Relaxed structures: Zr2TiNi

Films of Zr2TiNi with (110) faces were cut to different thicknesses. Each has the bulk's composition, and bare surfaces. The in-plane lattice was held at the bulk's, and all atoms relaxed.

Zr2TiNi (P4mm), relaxed in r2SCAN (VASP):
{"group": "P4mm", "cell": {"a": 3.102, "c": 7.514}, "sites": [["Ni", "1b", 0.5, 0.5, 0.7556], ["Ti", "1a", 0, 0, 0.581], ["Zr", "1a", 0, 0, 0.9987], ["Zr", "1b", 0.5, 0.5, 0.3091]]}

Zr2TiNi (P4mm), relaxed in AM05 (SIESTA):
{"group": "P4mm", "cell": {"a": 3.078, "c": 7.386}, "sites": [["Ni", "1b", 0.5, 0.5, 0.7573], ["Ti", "1a", 0, 0, 0.5797], ["Zr", "1a", 0, 0, 0.9991], ["Zr", "1b", 0.5, 0.5, 0.3085]]}

The (110) surface of Zr2TiNi (P4mm), 4.4 Å film, relaxed in r2SCAN (VASP):
8
Lattice="7.5157 0 0 0 4.3859 0 0 0 15.1763" pbc="T T F"
Zr 0.031 2.193 6.461
Zr 5.281 0 6.616
Ti 3.19 2.193 6.615
Ni 1.685 0 6.813
Ni 1.685 2.193 8.363
Ti 3.19 0 8.561
Zr 5.281 2.193 8.561
Zr 0.031 0 8.715

The (110) surface of Zr2TiNi (P4mm), 4.4 Å film, relaxed in PBEsol (Quantum ESPRESSO):
8
Lattice="7.3834 0 0 0 4.3518 0 0 0 15.1763" pbc="T T F"
Zr 0.015 2.176 6.458
Zr 5.187 0 6.626
Ti 3.147 2.176 6.61
Ni 1.658 0 6.815
Ni 1.658 2.176 8.361
Zr 5.187 2.176 8.55
Ti 3.147 0 8.567
Zr 0.015 0 8.718

The (110) surface of Zr2TiNi (P4mm), 4.4 Å film, relaxed in AM05 (SIESTA):
8
Lattice="7.3882 0 0 0 4.353 0 0 0 15.1763" pbc="T T F"
Zr 0.014 2.177 6.462
Zr 5.189 0 6.615
Ti 3.149 2.177 6.614
Ni 1.663 0 6.814
Ni 1.663 2.177 8.362
Ti 3.149 0 8.562
Zr 5.189 2.177 8.561
Zr 0.014 0 8.714

The (110) surface of Zr2TiNi (P4mm), 6.5 Å film, relaxed in r2SCAN (VASP):
12
Lattice="7.5157 0 0 0 4.3859 0 0 0 17.3526" pbc="T T F"
Zr 0.102 2.193 6.396
Zr 5.229 0 6.573
Ni 1.754 0 6.702
Ti 3.078 2.193 6.665
Zr 0.014 0 8.676
Ti 3.224 0 8.676
Ni 1.711 2.193 8.676
Zr 5.289 2.193 8.676
Ni 1.754 0 10.651
Ti 3.078 2.193 10.688
Zr 5.229 0 10.78
Zr 0.102 2.193 10.956

The (110) surface of Zr2TiNi (P4mm), 6.5 Å film, relaxed in PBEsol (Quantum ESPRESSO):
12
Lattice="7.3834 0 0 0 4.3518 0 0 0 17.3526" pbc="T T F"
Zr 0.083 2.176 6.418
Zr 5.133 0 6.579
Ni 1.733 0 6.724
Ti 3.034 2.176 6.651
Ti 3.18 0 8.676
Zr 7.382 0 8.676
Ni 1.708 2.176 8.676
Zr 5.172 2.176 8.676
Ni 1.733 0 10.629
Ti 3.034 2.176 10.701
Zr 5.133 0 10.774
Zr 0.083 2.176 10.934

The (110) surface of Zr2TiNi (P4mm), 6.5 Å film, relaxed in AM05 (SIESTA):
12
Lattice="7.3882 0 0 0 4.353 0 0 0 17.3526" pbc="T T F"
Zr 0.08 2.177 6.415
Zr 5.136 0 6.566
Ni 1.737 0 6.736
Ti 3.033 2.177 6.652
Ti 3.188 0 8.676
Zr 7.385 0 8.676
Ni 1.713 2.177 8.676
Zr 5.175 2.177 8.676
Ni 1.737 0 10.617
Ti 3.033 2.177 10.701
Zr 5.136 0 10.787
Zr 0.08 2.177 10.938

The (110) surface of Zr2TiNi (P4mm), 8.7 Å film, relaxed in r2SCAN (VASP):
16
Lattice="7.5157 0 0 0 4.3859 0 0 0 19.5288" pbc="T T F"
Zr 5.243 0 6.534
Zr 0.132 2.193 6.458
Ti 3.138 2.193 6.575
Ni 1.79 0 6.69
Ni 1.779 2.193 8.468
Zr 7.466 0 8.646
Zr 5.179 2.193 8.622
Ti 3.165 0 8.7
Ti 3.165 2.193 10.829
Zr 5.179 0 10.907
Zr 7.466 2.193 10.883
Ni 1.779 0 11.06
Ni 1.79 2.193 12.839
Ti 3.138 0 12.954
Zr 5.243 2.193 12.995
Zr 0.132 0 13.071

The (110) surface of Zr2TiNi (P4mm), 8.7 Å film, relaxed in PBEsol (Quantum ESPRESSO):
16
Lattice="7.3834 0 0 0 4.3518 0 0 0 19.5288" pbc="T T F"
Zr 0.108 2.176 6.467
Zr 5.15 0 6.567
Ti 3.092 2.176 6.601
Ni 1.763 0 6.715
Ni 1.733 2.176 8.504
Zr 5.096 2.176 8.628
Ti 3.125 0 8.705
Zr 7.332 0 8.652
Ti 3.125 2.176 10.824
Zr 5.096 0 10.9
Zr 7.332 2.176 10.877
Ni 1.733 0 11.025
Ni 1.763 2.176 12.813
Ti 3.092 0 12.927
Zr 5.15 2.176 12.962
Zr 0.108 0 13.062

The (110) surface of Zr2TiNi (P4mm), 8.7 Å film, relaxed in AM05 (SIESTA):
16
Lattice="7.3882 0 0 0 4.353 0 0 0 19.5288" pbc="T T F"
Zr 0.107 2.177 6.466
Zr 5.15 0 6.559
Ti 3.084 2.177 6.609
Ni 1.767 0 6.724
Ni 1.73 2.177 8.519
Zr 5.105 2.177 8.629
Ti 3.133 0 8.707
Zr 7.341 0 8.652
Ti 3.133 2.177 10.822
Zr 5.105 0 10.899
Zr 7.341 2.177 10.876
Ni 1.73 0 11.01
Ni 1.767 2.177 12.805
Ti 3.084 0 12.92
Zr 5.15 2.177 12.97
Zr 0.107 0 13.062
